Relaxed structures: InAl2As3

In InAl2As3, one In atom in 8 was replaced by Ga, Ge or Pb. All runs used one cell of 48 atoms, in which the atoms and the lattice relaxed.

Ga substituting for In in InAl2As3 (Cc), 1 in 8, relaxed in r2SCAN:
48
Lattice="-5.8978 6.1528 6.689 -5.898 -6.1532 6.6892 8.2868 6.1531 6.6874" pbc="T T T"
As 0.077 1.137 2.632
In -1.168 -1.062 3.345
As -4.658 -2.942 5.791
As -4.821 1.01 5.793
As -1.077 3.197 5.816
As -4.68 5.001 5.931
As -1.098 -1.131 5.956
As 2.42 5.02 5.95
In -5.876 -5.095 6.703
In -2.346 1.061 6.687
Al 1.23 3.026 6.705
Al -2.352 5.122 6.679
Al 4.745 5.116 6.687
As -2.278 -3.208 9.149
As -5.996 -1.017 9.133
As -5.82 2.949 9.146
As -2.454 5.143 9.14
As 4.644 5.143 9.144
As 1.259 2.961 9.177
As -2.294 1.139 9.3
As 1.243 7.292 9.28
Al -7.06 -3.038 10.038
In -3.525 -1.064 10.028
Al -7.087 1.018 9.987
Al 0.029 1.018 10.045
Al -3.522 3.119 10.033
Al 3.576 3.107 10.005
Al 3.567 7.174 10.021
In 0.008 5.11 10.059
Al -3.495 7.171 10.068
Al 0.012 9.251 10.058
As -7.21 1.011 12.455
As -0.071 1.014 12.506
As -3.456 3.202 12.501
As 0.021 9.249 12.543
As -3.499 7.166 12.55
As 0.001 5.125 12.682
In -4.73 1.062 13.356
Al -8.248 3.045 13.371
Al -1.152 3.058 13.382
Al -4.667 5.144 13.396
Al 2.364 5.146 13.359
Ga -1.156 7.215 13.383
Al 2.365 9.172 13.366
As -1.076 2.948 15.845
As -1.108 7.294 15.845
As -4.811 5.129 15.86
In -2.318 5.109 16.692

Ga substituting for In in InAl2As3 (Cc), 1 in 8, relaxed in PBEsol:
48
Lattice="-5.8892 6.1434 6.6806 -5.8894 -6.1437 6.6807 8.27 6.1437 6.6748" pbc="T T T"
As 0.073 1.13 2.627
In -1.167 -1.063 3.341
As -4.653 -2.94 5.784
As -4.81 1.01 5.786
As -1.078 3.189 5.808
As -1.1 -1.123 5.947
As -4.675 4.999 5.921
As 2.411 5.019 5.94
In -5.864 -5.085 6.696
In -2.344 1.061 6.68
Al 1.226 3.022 6.695
Al -2.347 5.115 6.67
Al 4.737 5.11 6.675
As -2.279 -3.202 9.137
As -5.984 -1.017 9.12
As -5.814 2.947 9.132
As -2.45 5.134 9.128
As 4.637 5.134 9.129
As 1.251 2.961 9.163
As -2.295 1.131 9.286
As 1.234 7.275 9.263
Al -7.052 -3.033 10.024
In -3.521 -1.064 10.015
Al -7.075 1.015 9.973
Al 0.029 1.016 10.03
Al -3.519 3.114 10.018
Al 3.568 3.1 9.988
In 0.005 5.101 10.046
Al 3.558 7.161 10.005
Al 0.008 9.236 10.044
Al -3.491 7.158 10.056
As -7.199 1.011 12.438
As -0.068 1.013 12.488
As -3.456 3.194 12.483
As -3.493 7.156 12.534
As 0.013 9.232 12.525
As -0.006 5.121 12.663
In -4.728 1.062 13.337
Al 2.357 5.139 13.336
Al 2.355 9.16 13.343
Al -8.238 3.043 13.353
Al -1.154 3.053 13.36
Al -4.66 5.138 13.377
Ga -1.158 7.204 13.363
As -1.081 2.946 15.821
As -4.803 5.12 15.837
As -1.112 7.278 15.82
In -2.318 5.101 16.667

Ge substituting for In in InAl2As3 (Cc), 1 in 8, relaxed in r2SCAN:
48
Lattice="-5.9032 6.1833 6.6868 -5.9025 -6.1843 6.6884 8.2925 6.1824 6.6845" pbc="T T T"
As 0.074 1.144 2.63
In -1.17 -1.062 3.345
As -4.649 -2.967 5.791
As -4.843 1.014 5.805
As -1.087 3.211 5.818
As -4.674 5.037 5.927
As -1.106 -1.135 5.957
As 2.415 5.046 5.956
In -5.878 -5.12 6.697
In -2.355 1.065 6.684
Al 1.224 3.047 6.703
Al -2.349 5.153 6.674
Al 4.741 5.17 6.692
As -6.004 -1.027 9.137
As -5.828 2.97 9.148
As -2.459 5.165 9.14
As 4.641 5.174 9.149
As -2.28 -3.219 9.15
As 1.258 2.969 9.17
As -2.303 1.144 9.299
As 1.231 7.329 9.292
Al -7.068 -3.056 10.039
In -3.528 -1.067 10.031
Al -7.083 1.023 9.982
Al 0.024 1.023 10.039
Al -3.524 3.133 10.035
Al 3.574 3.13 9.999
In 0.008 5.124 10.049
Al -3.497 7.207 10.05
Al 3.56 7.207 10.031
As -7.215 1.016 12.45
As -0.066 1.01 12.497
As -3.461 3.214 12.503
As -3.546 7.202 12.535
As 0.047 9.396 12.531
As 0.023 5.047 12.672
Ge -1.119 7.244 13.339
In -4.736 1.068 13.357
Al -1.156 3.03 13.381
Al -8.249 3.056 13.365
Al 2.382 5.148 13.36
Al -4.676 5.163 13.387
Al 2.383 9.236 13.365
As -1.083 2.95 15.848
As -4.816 5.163 15.846
As -1.117 7.328 15.858
Al -5.89 3.131 16.736
In -2.326 5.12 16.679

Ge substituting for In in InAl2As3 (Cc), 1 in 8, relaxed in PBEsol:
48
Lattice="-5.8942 6.1742 6.6817 -5.8934 -6.1753 6.6834 8.272 6.1733 6.6725" pbc="T T T"
As 0.071 1.136 2.629
In -1.168 -1.063 3.344
As -4.645 -2.963 5.787
As -4.831 1.014 5.799
As -1.086 3.202 5.812
As -4.672 5.033 5.921
As 2.404 5.047 5.946
As -1.104 -1.125 5.95
In -5.863 -5.11 6.697
In -2.351 1.066 6.677
Al 1.222 3.044 6.696
Al -2.346 5.144 6.666
Al 4.729 5.165 6.682
As -2.283 -3.211 9.139
As -5.992 -1.027 9.128
As -5.823 2.968 9.139
As -2.456 5.156 9.128
As 4.632 5.165 9.137
As 1.247 2.969 9.161
As -2.306 1.136 9.287
As 1.22 7.313 9.273
Al -7.058 -3.052 10.031
In -3.525 -1.067 10.022
Al -7.071 1.019 9.971
Al 0.02 1.02 10.028
Al -3.522 3.127 10.024
Al 3.561 3.125 9.986
In 0.002 5.117 10.037
Al -3.489 7.195 10.04
Al 3.549 7.195 10.015
As -7.211 1.016 12.436
As -0.063 1.009 12.484
As -3.462 3.205 12.49
As -3.533 7.193 12.525
As 0.028 9.366 12.519
As 0.007 5.055 12.656
In -4.738 1.068 13.339
Al 2.37 5.144 13.341
Ge -1.124 7.233 13.329
Al 2.369 9.222 13.347
Al -1.16 3.025 13.365
Al -8.237 3.057 13.351
Al -4.665 5.156 13.376
As -1.09 2.948 15.829
As -4.811 5.153 15.833
As -1.128 7.311 15.838
Al -5.887 3.123 16.719
In -2.328 5.11 16.662

Pb substituting for In in InAl2As3 (Cc), 1 in 8, relaxed in r2SCAN:
48
Lattice="-5.9266 6.2021 6.7124 -5.9267 -6.2037 6.7137 8.3357 6.2023 6.7182" pbc="T T T"
As 0.039 1.151 2.601
In -1.182 -1.065 3.356
As -4.651 -2.985 5.844
As -4.863 1.018 5.838
As 2.167 1.017 5.778
As -1.124 3.234 5.836
As -1.147 -1.154 5.975
As -4.675 5.069 5.98
As 2.435 5.05 5.982
Al -5.891 -1.053 6.726
In -2.367 1.069 6.71
Al -5.891 3.083 6.725
Al 1.187 3.063 6.707
Al -2.349 5.186 6.715
Al 4.764 5.204 6.725
As -2.283 -3.227 9.2
As -6.03 -1.02 9.191
As -5.852 2.976 9.2
As 1.288 2.959 9.177
As -2.462 5.182 9.186
As 4.663 5.187 9.193
As -2.313 1.149 9.33
As 1.252 7.353 9.354
Al -3.552 7.232 10.04
Al -7.107 -3.06 10.073
In -3.54 -1.068 10.074
Al -7.089 1.029 10.087
Al 0.023 1.028 10.059
Al -3.535 3.142 10.077
Al 3.592 3.15 10.087
In 0.033 5.113 10.05
Al 3.588 7.229 10.088
As -0.079 1.01 12.526
As 0.176 9.594 12.514
As -7.188 1.018 12.553
As -3.467 3.229 12.553
As 0.15 4.89 12.655
In -4.709 1.068 13.442
In 2.4 1.07 13.416
Al -8.274 3.046 13.434
Al -1.161 3.013 13.439
Al -4.74 5.166 13.41
Pb -1.108 7.265 13.365
As -1.088 2.964 15.917
As -4.818 5.197 15.872
As -1.102 7.349 16.127
Al -5.887 3.17 16.772
In -2.343 5.121 16.791

Pb substituting for In in InAl2As3 (Cc), 1 in 8, relaxed in PBEsol:
48
Lattice="-5.9174 6.1926 6.7065 -5.917 -6.1936 6.7078 8.3137 6.1922 6.705" pbc="T T T"
As 0.037 1.143 2.599
In -1.179 -1.065 3.355
As -4.649 -2.983 5.839
As -4.851 1.018 5.831
As 2.174 1.018 5.769
As -1.126 3.225 5.829
As -1.148 -1.143 5.967
As 2.422 5.05 5.971
As -4.674 5.067 5.974
Al -5.88 -1.048 6.72
In -2.365 1.069 6.703
Al -5.882 3.077 6.72
Al 1.183 3.06 6.697
Al -2.347 5.178 6.705
Al 4.749 5.198 6.714
As -2.285 -3.217 9.187
As -6.018 -1.019 9.183
As -5.847 2.974 9.191
As 1.278 2.956 9.164
As -2.457 5.17 9.173
As 4.653 5.177 9.18
As -2.316 1.14 9.317
As 1.242 7.335 9.338
Al 0.018 1.025 10.045
In 0.028 5.104 10.036
Al -3.542 7.219 10.025
Al -7.095 -3.057 10.064
In -3.537 -1.067 10.064
Al -7.077 1.026 10.077
Al -3.534 3.136 10.065
Al 3.576 3.146 10.073
Al 3.577 7.216 10.072
As -7.179 1.018 12.539
As -0.081 1.009 12.509
As -3.469 3.221 12.538
As 0.161 9.57 12.498
As 0.134 4.896 12.638
In -4.708 1.069 13.427
In 2.388 1.071 13.4
Al -8.264 3.044 13.418
Al -1.168 3.008 13.422
Al -4.731 5.16 13.394
Pb -1.111 7.256 13.356
As -1.095 2.962 15.896
As -4.811 5.188 15.855
As -1.114 7.33 16.106
Al -5.884 3.163 16.75
In -2.348 5.108 16.773
